Monoclinic BiSc3Se2Te4 from first principles

This crystal was modelled from BiSb3Se2Te4 (Pm; itself made from Sb2Te3 by substitution) by replacing Sb by Sc.

Structure relaxed by PBE in the program VASP. Also run on that structure: the hybrid HSE06 (VASP). Relaxed separately: the machine-learned potential SevenNet-0.

Computing times, on virtual CPUs of a shared server
Method | k-points | One run
PBE (VASP) | 6×4×3 | not given
TASK (GPAW) | 6×4×3 | 26 min on 6 CPUs
HSE06 (VASP) | 3×2×2 | not given
SevenNet-0 | n/a | under 1 s on 1 CPU
One run is the wall time to compute the 10-atom cell from scratch, at fixed geometry with those k-points, plus any analysis of its bands, orbitals and charges, which differs between methods.

The HSE06 k-mesh misses a band edge, which was reached by a step of 0.13 eV along the PBE bands. Spin-orbit coupling is left out of the properties listed below, though the crystal holds Bi and Te.

Property | Method and value
Band gap (eV) | PBE gives 0.89, HSE06 gives 1.64
Formation energy (eV/atom) | PBE gives −1.050, SevenNet-0 gives −1.088
Volume per atom (Å³) | PBE gives 31.57, SevenNet-0 gives 33.61
Bulk modulus (GPa) | SevenNet-0 gives 9
Harmonic-mean hole mass (m_e) | PBE gives 0.37

In PBE the gap is nearly direct; the valence edge is mainly Te p; the conduction edge is mainly Sc d. PBE in the program GPAW has no result, as it didn't converge within the allowed steps.

At 0 K, SevenNet-0 finds no imaginary vibration in a supercell of 80 atoms.

The crystal is monoclinic (Pm). Its primitive cell in extended XYZ format, in Å:
10
Lattice="0 -4.1416 0.0001 -7.1887 0 -0.0647 2.3148 -0.0002 -10.5846" pbc="T T T"
Se -3.712 -2.071 -7.421
Se -0.936 -2.071 -3.442
Sc -2.552 0 -8.615
Sc -5.98 -2.071 -1.849
Sc 1.153 -2.071 -8.594
Te -0.118 0 -7.091
Te -4.965 0 -3.611
Te -4.853 0 -10.572
Te -1.31 -2.071 -10.501
Bi -2.376 0 -2.167